Crystal record: BaAgAsSe3 (P21/m)

BaAgAsSe3 was built from BaAgSbSe3 (P21/m) by replacing Sb by As.

Method
Our DFT code relaxed the cell in r2SCAN, with our DFT code's soft PAW datasets, plane waves to 500 eV, Gaussian smearing of 0.1 eV. That geometry also served for the hybrid HSE06 (VASP). A copy was also relaxed with PBEsol (our DFT code) and the machine-learned potential SevenNet-l3i5.

Computing times, on virtual CPUs of a shared AMD EPYC server
Method | k-points | One run
r2SCAN (our DFT code) | 4×8×4 | 1.8 min on 2 CPUs
r2SCAN (VASP) | 4×8×4 | not given
PBEsol (our DFT code) | 4×8×4 | 1.9 min on 1 CPU
MGGAC (VASP) | 4×8×4 | not given
r2SCAN+SOC (our DFT code) | 4×8×4 | 1.9 min on 6 CPUs
r2SCAN0 (VASP) | 2×4×2 | not given
HSE06 (VASP) | 4×8×4 | not given
SevenNet-l3i5 | n/a | under 1 s on 1 CPU
One run is the wall time to compute the 12-atom cell from scratch, at fixed geometry with those k-points, plus any analysis of its bands, orbitals and charges, which differs between methods. HSE06 (VASP) takes its exact exchange from every second k-point along each axis.

A machine-learned potential finds that this structure, once disturbed, distorts and gains at least 12 meV per atom.

Structure
The crystal is monoclinic (P21/m). Its primitive cell in fractional coordinates:
a, b, c = 7.906, 4.195, 9.996 Å; α, β, γ = 90°, 109.29°, 90°
Se 0.0918 0.75 0.3761
Se 0.9082 0.25 0.6239
Se 0.5467 0.75 0.3681
Se 0.4533 0.25 0.6319
Se 0.7189 0.75 0.955
Se 0.2811 0.25 0.045
Ag 0.0916 0.75 0.0992
Ag 0.9084 0.25 0.9008
As 0.6917 0.75 0.6246
As 0.3083 0.25 0.3754
Ba 0.2551 0.75 0.7921
Ba 0.7449 0.25 0.2079

As has 5 Se at 2.44 to 2.84 Å.

Properties
Property | r2SCAN | HSE06 | PBEsol | SevenNet-l3i5
Band gap (eV) | 0.26 | 0.69 | 0.22 | n/a
Formation energy (eV/atom) | −0.843 | n/a | −0.747 | −0.737
Volume per atom (Å³) | 26.08 | n/a | 24.66 | 26.73
Highest TO phonon at Γ (cm⁻¹) | n/a | n/a | 213 | 239

r2SCAN0 typically makes a semiconductor's gap 0.7 eV too wide. The hybrid r2SCAN0 in the program VASP disagrees on the band gap, giving 1.42 eV.

Stability
At 0 K, PBEsol finds it unstable, with imaginary vibration at the zone centre (down to 39i cm⁻¹).